Relaxed structures: Al8C3N4

In Al8C3N4, one C atom in 9 (4-fold site) was replaced by H or Br. All runs used one cell of 45 atoms, in which the atoms and the lattice relaxed.

Al8C3N4 (R-3m), relaxed in r2SCAN+D3(BJ):
{"group": "R-3m", "cell": {"a": 3.203, "c": 55.174}, "sites": [["Al", "6c", 0, 0, 0.0627], ["Al", "6c", 0, 0, 0.1501], ["Al", "6c", 0, 0, 0.2252], ["Al", "6c", 0, 0, 0.3157], ["C", "3a", 0, 0, 0], ["C", "6c", 0, 0, 0.19], ["N", "6c", 0, 0, 0.0959], ["N", "6c", 0, 0, 0.2826]]}

H substituting for C (4-fold site) in Al8C3N4 (R-3m), 1 in 9, relaxed in r2SCAN:
45
Lattice="-4.7734 -2.7559 0.0149 4.7726 -2.7545 -0.0074 1.5474 0.8934 18.7372" pbc="T T T"
C -1.596 -2.755 0.02
C 1.588 -2.759 0.012
C -0.008 -0.005 0.014
Al -3.182 -1.837 0.991
Al -0.007 -1.835 0.984
Al 3.179 -1.843 0.976
N -3.182 -1.837 2.843
N 0.001 -1.834 2.836
N 3.185 -1.837 2.829
Al -1.589 -2.754 3.476
Al 1.593 -2.753 3.469
Al 0.004 0.002 3.479
N -1.585 -2.752 5.327
N 1.597 -2.751 5.319
N 0.009 0.005 5.337
Al -3.162 -1.825 5.994
Al 0.007 -1.842 5.985
Al 3.181 -1.827 5.977
C 0.009 -1.843 7.949
C 3.181 -1.825 7.941
C -3.151 -1.819 7.96
Al 0.014 0.008 8.188
Al -1.572 -2.756 8.284
Al 1.6 -2.739 8.277
Al -3.242 -1.872 10.108
Al 3.298 -1.894 10.155
Al 0.008 -1.707 10.162
C -1.581 -2.756 10.69
C 1.596 -2.745 10.682
H -0.251 -0.145 11.492
Al -1.64 -2.786 12.698
Al 1.54 -2.782 12.691
Al -0.084 -0.048 13.064
N -3.224 -1.861 13.433
N -0.054 -1.918 13.466
N 3.085 -1.843 13.458
Al -3.211 -1.854 15.301
Al -0.054 -1.909 15.316
Al 3.092 -1.847 15.308
N -0.054 -0.031 15.899
N -1.65 -2.783 15.963
N 1.537 -2.792 15.956
Al -1.645 -2.783 17.812
Al 1.54 -2.787 17.805
Al -0.05 -0.029 17.771

H substituting for C (4-fold site) in Al8C3N4 (R-3m), 1 in 9, relaxed in PBEsol:
45
Lattice="-4.7751 -2.7569 0.0032 4.7752 -2.7571 -0.0016 1.5825 0.9137 18.7777" pbc="T T T"
C -1.593 -2.755 0.017
C 1.593 -2.759 0.015
C -0.004 -0.002 0.013
Al -3.181 -1.837 0.994
Al -0.005 -1.834 0.992
Al 3.185 -1.845 0.99
N 0 -1.835 2.85
N 3.186 -1.84 2.848
N -3.185 -1.839 2.851
Al -1.592 -2.757 3.482
Al 1.592 -2.757 3.48
Al 0.001 0 3.496
N -1.591 -2.757 5.338
N 1.592 -2.757 5.337
N 0.001 0.001 5.361
Al 0.001 -1.852 6.001
Al -3.169 -1.829 6.002
Al 3.172 -1.83 5.999
C 0.002 -1.854 7.969
C -3.165 -1.827 7.971
C 3.17 -1.829 7.967
Al 0.002 0.001 8.186
Al -1.588 -2.757 8.306
Al 1.593 -2.754 8.304
Al -3.282 -1.895 10.15
Al 3.292 -1.899 10.159
Al 0.002 -1.713 10.161
C -1.59 -2.756 10.701
C 1.593 -2.756 10.699
H -0.047 -0.027 11.478
Al -1.602 -2.763 12.714
Al 1.581 -2.763 12.712
Al -0.017 -0.01 13.082
N -0.011 -1.888 13.472
N -3.162 -1.826 13.466
N 3.135 -1.823 13.471
Al -0.011 -1.883 15.332
Al -3.163 -1.826 15.33
Al 3.139 -1.825 15.331
N -0.011 -0.006 15.92
N -1.604 -2.763 15.982
N 1.581 -2.765 15.981
Al -1.602 -2.763 17.836
Al 1.581 -2.763 17.834
Al -0.011 -0.006 17.798

H substituting for C (4-fold site) in Al8C3N4 (R-3m), 1 in 9, relaxed in r2SCAN+D3(BJ):
45
Lattice="-4.7582 -2.7472 0.0159 4.7574 -2.7458 -0.008 1.5393 0.8887 18.6664" pbc="T T T"
C 1.583 -2.751 0.011
C -1.592 -2.747 0.019
C -0.008 -0.005 0.013
Al -3.172 -1.831 0.988
Al -0.007 -1.83 0.98
Al 3.169 -1.837 0.972
N -3.172 -1.831 2.835
N 0.001 -1.828 2.827
N 3.175 -1.831 2.82
Al -1.583 -2.745 3.465
Al 1.588 -2.744 3.457
Al 0.004 0.002 3.469
N -1.579 -2.743 5.31
N 1.593 -2.742 5.302
N 0.01 0.006 5.322
Al -3.149 -1.818 5.976
Al 0.008 -1.838 5.966
Al 3.17 -1.82 5.959
C -3.139 -1.812 7.934
C 0.01 -1.837 7.923
C 3.171 -1.819 7.915
Al 0.016 0.009 8.151
Al -1.566 -2.746 8.267
Al 1.596 -2.729 8.259
Al -3.238 -1.869 10.071
Al 3.296 -1.892 10.118
Al 0.009 -1.692 10.126
C -1.574 -2.747 10.645
C 1.591 -2.736 10.637
H -0.272 -0.157 11.447
Al -1.639 -2.779 12.645
Al 1.531 -2.775 12.637
Al -0.09 -0.052 13.013
N -3.218 -1.858 13.374
N -0.058 -1.916 13.411
N 3.069 -1.838 13.403
Al -3.205 -1.85 15.24
Al 3.078 -1.843 15.248
Al -0.058 -1.906 15.256
N -0.058 -0.033 15.834
N -1.65 -2.776 15.9
N 1.529 -2.786 15.892
Al -1.643 -2.776 17.745
Al 1.532 -2.781 17.737
Al -0.053 -0.03 17.702

H substituting for C (4-fold site) in Al8C3N4 (R-3m), 1 in 9, relaxed in HSE06:
45
Lattice="-4.7662 -2.7517 0.0114 4.7659 -2.7514 -0.0057 1.5553 0.8979 18.7271" pbc="T T T"
C -1.593 -2.751 0.02
C 1.587 -2.755 0.014
C -0.007 -0.004 0.015
Al -3.176 -1.834 0.994
Al -0.007 -1.832 0.988
Al 3.176 -1.841 0.983
N -3.178 -1.835 2.843
N 0 -1.832 2.837
N 3.18 -1.835 2.832
Al -1.587 -2.751 3.473
Al 1.59 -2.75 3.468
Al 0.003 0.002 3.48
N -1.584 -2.749 5.322
N 1.593 -2.749 5.316
N 0.007 0.004 5.336
Al -3.159 -1.824 5.986
Al 0.005 -1.842 5.979
Al 3.173 -1.825 5.974
C 0.007 -1.843 7.943
C 3.173 -1.824 7.937
C -3.15 -1.819 7.951
Al 0.011 0.006 8.175
Al -1.574 -2.751 8.273
Al 1.596 -2.739 8.267
Al -3.245 -1.874 10.106
Al 3.287 -1.889 10.142
Al 0.007 -1.712 10.148
C -1.581 -2.751 10.682
C 1.593 -2.745 10.676
H -0.191 -0.11 11.484
Al -1.626 -2.774 12.691
Al 1.55 -2.772 12.685
Al -0.064 -0.037 13.058
N -3.2 -1.848 13.43
N -0.041 -1.906 13.456
N 3.094 -1.834 13.45
Al -0.041 -1.899 15.304
Al -3.191 -1.842 15.292
Al 3.101 -1.838 15.298
N 1.548 -2.78 15.946
N -0.041 -0.024 15.887
N -1.634 -2.773 15.952
Al -1.63 -2.773 17.797
Al 1.55 -2.776 17.791
Al -0.038 -0.022 17.756

Br substituting for C (4-fold site) in Al8C3N4 (R-3m), 1 in 9, relaxed in r2SCAN:
45
Lattice="-4.8686 -2.8109 -0.0007 4.868 -2.8099 0.0004 1.6249 0.9381 18.6313" pbc="T T T"
C -1.624 -2.795 0.064
C 1.635 -2.819 0.064
C -0.013 -0.008 0.07
Al -3.248 -1.875 1.001
Al 0.005 -1.88 1
Al 3.242 -1.866 1.001
N -3.233 -1.866 2.912
N -0.004 -1.874 2.911
N 3.243 -1.876 2.911
Al -1.621 -2.813 3.418
Al 1.621 -2.807 3.419
Al 0.006 0.003 3.393
N 0.004 0.003 5.307
N -1.621 -2.812 5.356
N 1.623 -2.807 5.356
Al -3.265 -1.885 5.839
Al 3.271 -1.887 5.84
Al 0.001 -1.845 5.839
Al -1.621 -2.81 7.782
Al 1.624 -2.809 7.783
C -3.238 -1.869 7.895
C 0.001 -1.878 7.896
C 3.242 -1.869 7.896
Al 0.003 0.002 7.99
Al 0 -2.286 9.963
Al -2.887 -1.667 9.962
Al 2.889 -1.667 9.963
C -1.622 -2.81 10.746
C 1.623 -2.81 10.747
Br 0.001 0 10.875
Al -1.623 -2.811 12.738
Al 1.622 -2.81 12.739
N -3.216 -1.857 13.447
N 0 -1.909 13.448
N 3.215 -1.856 13.448
Al 0 0 13.385
Al 0 -1.953 15.331
Al -3.178 -1.835 15.33
Al 3.177 -1.834 15.331
N -0.001 0 15.751
N -1.623 -2.81 15.912
N 1.623 -2.811 15.913
Al 0.004 0.002 17.704
Al -1.623 -2.811 17.786
Al 1.622 -2.81 17.786

Br substituting for C (4-fold site) in Al8C3N4 (R-3m), 1 in 9, relaxed in PBEsol:
45
Lattice="-4.8722 -2.8129 -0.0008 4.8716 -2.8121 0.0004 1.6264 0.939 18.673" pbc="T T T"
C -1.625 -2.806 0.069
C 1.629 -2.816 0.07
C -0.006 -0.004 0.077
Al -3.236 -1.868 1.02
Al -0.008 -1.875 1.019
Al 3.244 -1.881 1.02
N -3.235 -1.868 2.931
N -0.002 -1.879 2.931
N 3.244 -1.875 2.931
Al -1.622 -2.814 3.44
Al 1.624 -2.81 3.44
Al 0.005 0.003 3.403
N 0.004 0.002 5.318
N -1.622 -2.813 5.382
N 1.624 -2.81 5.382
Al -3.275 -1.891 5.855
Al 3.28 -1.892 5.856
Al 0.001 -1.838 5.856
Al -1.622 -2.812 7.776
Al 1.625 -2.811 7.777
C -3.241 -1.871 7.915
C 0.001 -1.88 7.916
C 3.244 -1.871 7.917
Al 0.002 0.001 8.034
Al 0.001 -2.302 9.974
Al -2.876 -1.661 9.973
Al 2.878 -1.661 9.975
C -1.623 -2.812 10.776
C 1.624 -2.812 10.776
Br 0.001 0.001 10.886
Al -1.624 -2.812 12.762
Al 1.624 -2.812 12.762
Al 0 0 13.39
N -3.218 -1.858 13.469
N 0 -1.911 13.47
N 3.217 -1.857 13.47
Al 0 -1.951 15.358
Al -3.182 -1.837 15.357
Al 3.182 -1.836 15.358
N 0 0 15.785
N -1.624 -2.812 15.94
N 1.624 -2.813 15.941
Al 0.004 0.002 17.732
Al -1.624 -2.811 17.815
Al 1.625 -2.813 17.816

Br substituting for C (4-fold site) in Al8C3N4 (R-3m), 1 in 9, relaxed in r2SCAN+D3(BJ):
45
Lattice="-4.8527 -2.8017 -0.0007 4.8522 -2.8009 0.0003 1.6195 0.935 18.558" pbc="T T T"
C -1.62 -2.78 0.062
C 1.635 -2.814 0.062
C -0.018 -0.011 0.068
Al -3.247 -1.875 1
Al 0.014 -1.88 0.999
Al 3.231 -1.849 1
N -3.221 -1.859 2.906
N -0.005 -1.868 2.905
N 3.232 -1.872 2.905
Al -1.615 -2.805 3.407
Al 1.615 -2.798 3.408
Al 0.007 0.004 3.379
N -1.615 -2.803 5.338
N 1.617 -2.798 5.339
N 0.005 0.003 5.287
Al -3.256 -1.88 5.816
Al 3.261 -1.882 5.818
Al 0.001 -1.837 5.817
Al -1.616 -2.801 7.748
Al 1.619 -2.799 7.749
C -3.227 -1.863 7.864
C 0.001 -1.872 7.865
C 3.232 -1.864 7.865
Al 0.003 0.002 7.962
Al 0 -2.276 9.921
Al -2.88 -1.663 9.92
Al 2.881 -1.663 9.922
C -1.617 -2.801 10.703
C 1.618 -2.801 10.704
Br 0.001 0 10.832
Al -1.618 -2.802 12.686
Al 1.617 -2.801 12.686
Al 0 0 13.331
N 0 -1.904 13.391
N -3.204 -1.85 13.391
N 3.203 -1.849 13.392
Al 0 -1.946 15.27
Al -3.168 -1.829 15.269
Al 3.167 -1.828 15.27
N -0.001 -0.001 15.684
N -1.618 -2.801 15.848
N 1.618 -2.802 15.849
Al 0.005 0.003 17.633
Al -1.618 -2.803 17.717
Al 1.616 -2.801 17.717

Br substituting for C (4-fold site) in Al8C3N4 (R-3m), 1 in 9, relaxed in HSE06:
45
Lattice="-4.862 -2.8071 -0.0016 4.8611 -2.8055 0.0008 1.6252 0.9383 18.6129" pbc="T T T"
C -1.623 -2.79 0.065
C 1.633 -2.816 0.066
C -0.015 -0.008 0.073
Al -3.248 -1.875 1.012
Al 0.009 -1.88 1.012
Al 3.237 -1.857 1.012
N -3.223 -1.861 2.922
N -0.004 -1.87 2.92
N 3.24 -1.874 2.921
Al -1.616 -2.809 3.42
Al 1.62 -2.801 3.421
Al 0.01 0.006 3.389
N 0.008 0.004 5.302
N -1.616 -2.807 5.358
N 1.622 -2.801 5.359
Al -3.262 -1.883 5.829
Al 3.272 -1.885 5.831
Al 0.003 -1.836 5.83
Al -1.616 -2.805 7.755
Al 1.624 -2.803 7.756
C -3.23 -1.865 7.886
C 0.004 -1.875 7.888
C 3.239 -1.865 7.889
Al 0.006 0.003 7.99
Al -2.876 -1.661 9.948
Al 0.001 -2.288 9.95
Al 2.88 -1.661 9.951
C -1.62 -2.806 10.735
C 1.621 -2.805 10.736
Br 0.002 0.001 10.857
Al -1.621 -2.807 12.724
Al 1.62 -2.806 12.725
N -3.212 -1.854 13.431
N -0.001 -1.906 13.432
N 3.21 -1.853 13.433
Al -0.001 0 13.37
Al -0.001 -1.95 15.313
Al -3.174 -1.833 15.312
Al 3.172 -1.831 15.313
N -0.002 -0.001 15.726
N -1.622 -2.806 15.892
N 1.62 -2.807 15.893
Al 0.007 0.004 17.676
Al -1.62 -2.806 17.761
Al 1.621 -2.805 17.762
